Relaxed structures: V2S3

In V2S3 at 4 GPa, every V atom was replaced by Al or In. Each began in the structure of V2S3, and the atoms and the lattice relaxed at 4 GPa within its symmetry.

V2S3 (R-3c), at 4 GPa, relaxed in N12 (VASP):
{"group": "R-3c", "cell": {"a": 5.457, "c": 16.565}, "sites": [["S", "18e", 0, 0.3439, 0.75], ["V", "12c", 0, 0, 0.1676]]}

V2S3 (R-3c), at 4 GPa, relaxed in r2SCAN+rVV10 (our DFT code):
{"group": "R-3c", "cell": {"a": 5.6, "c": 16.542}, "sites": [["S", "18e", 0, 0.3414, 0.25], ["V", "12c", 0, 0, 0.1664]]}

V2S3 (R-3c), at 4 GPa, relaxed in LDA (CP2K):
{"group": "R-3c", "cell": {"a": 5.482, "c": 16.459}, "sites": [["S", "18e", 0, 0.3437, 0.75], ["V", "12c", 0, 0, 0.167]]}

Al2S3 (R-3c), at 4 GPa, relaxed in r2SCAN (our DFT code):
{"group": "R-3c", "cell": {"a": 5.972, "c": 16.173}, "sites": [["Al", "12c", 0, 0, 0.1515], ["S", "18e", 0, 0.3076, 0.75]]}

Al2S3 (R-3c), at 4 GPa, relaxed in PBEsol (our DFT code):
{"group": "R-3c", "cell": {"a": 5.954, "c": 16.099}, "sites": [["Al", "12c", 0, 0, 0.1515], ["S", "18e", 0, 0.3069, 0.75]]}

Al2S3 (R-3c), at 4 GPa, relaxed in r2SCAN+rVV10 (our DFT code):
{"group": "R-3c", "cell": {"a": 5.961, "c": 16.136}, "sites": [["Al", "12c", 0, 0, 0.1515], ["S", "18e", 0, 0.3078, 0.75]]}

Al2S3 (R-3c), at 4 GPa, relaxed in HSE06 (our DFT code):
{"group": "R-3c", "cell": {"a": 5.96, "c": 16.13}, "sites": [["Al", "12c", 0, 0, 0.1515], ["S", "18e", 0, 0.3069, 0.75]]}

In2S3 (R-3c), at 4 GPa, relaxed in r2SCAN (our DFT code):
{"group": "R-3c", "cell": {"a": 6.52, "c": 17.397}, "sites": [["In", "12c", 0, 0, 0.1449], ["S", "18e", 0, 0.2996, 0.25]]}

In2S3 (R-3c), at 4 GPa, relaxed in PBEsol (our DFT code):
{"group": "R-3c", "cell": {"a": 6.493, "c": 17.246}, "sites": [["In", "12c", 0, 0, 0.1435], ["S", "18e", 0, 0.2967, 0.25]]}

In2S3 (R-3c), at 4 GPa, relaxed in N12 (VASP):
{"group": "R-3c", "cell": {"a": 6.451, "c": 17.198}, "sites": [["In", "12c", 0, 0, 0.1436], ["S", "18e", 0, 0.2978, 0.75]]}

In2S3 (R-3c), at 4 GPa, relaxed in r2SCAN+rVV10 (our DFT code):
{"group": "R-3c", "cell": {"a": 6.503, "c": 17.315}, "sites": [["In", "12c", 0, 0, 0.1446], ["S", "18e", 0, 0.2994, 0.25]]}

In2S3 (R-3c), at 4 GPa, relaxed in HSE06 (our DFT code):
{"group": "R-3c", "cell": {"a": 6.508, "c": 17.336}, "sites": [["In", "12c", 0, 0, 0.144], ["S", "18e", 0, 0.2982, 0.75]]}

In2S3 (R-3c), at 4 GPa, relaxed in LDA (CP2K):
{"group": "R-3c", "cell": {"a": 6.467, "c": 17.102}, "sites": [["In", "12c", 0, 0, 0.1427], ["S", "18e", 0, 0.2959, 0.25]]}
